Relaxed structures: ScGaAl2N4

Shear strain was applied to ScGaAl2N4 between [001] and [100]. The strain is the decrease of the right angle between them, in hundredths of a radian. Only the atoms relaxed in the strained cells.

ScGaAl2N4 (P-42m), +0.75% shear strain between [001] and [100], relaxed in PBEsol (VASP):
{"group": "P2", "cell": {"a": 4.511, "b": 4.511, "c": 4.563, "beta": 90.43}, "sites": [["Al", "1b", 0, 0.4999, 0.5], ["Al", "1d", 0.5, 0.9997, 0.5], ["Ga", "1a", 0, 0.9995, 0], ["N", "2e", 0.2417, 0.2429, 0.2693], ["N", "2e", 0.2428, 0.7583, 0.7315], ["Sc", "1c", 0.5, 0.4984, 0]]}

ScGaAl2N4 (P-42m), +1.5% shear strain between [001] and [100], relaxed in PBEsol (VASP):
{"group": "P2", "cell": {"a": 4.511, "b": 4.511, "c": 4.564, "beta": 90.86}, "sites": [["Al", "1b", 0, 0.4998, 0.5], ["Al", "1d", 0.5, 0.9994, 0.5], ["Ga", "1a", 0, 0.9991, 0], ["N", "2e", 0.2412, 0.2435, 0.2697], ["N", "2e", 0.2433, 0.7589, 0.7319], ["Sc", "1c", 0.5, 0.4969, 0]]}

ScGaAl2N4 (P-42m), +2.25% shear strain between [001] and [100], relaxed in PBEsol (VASP):
{"group": "P2", "cell": {"a": 4.511, "b": 4.511, "c": 4.564, "beta": 91.29}, "sites": [["Al", "1b", 0, 0.4997, 0.5], ["Al", "1d", 0.5, 0.9992, 0.5], ["Ga", "1a", 0, 0.9985, 0], ["N", "2e", 0.2407, 0.2441, 0.2701], ["N", "2e", 0.2439, 0.7595, 0.7323], ["Sc", "1c", 0.5, 0.4953, 0]]}
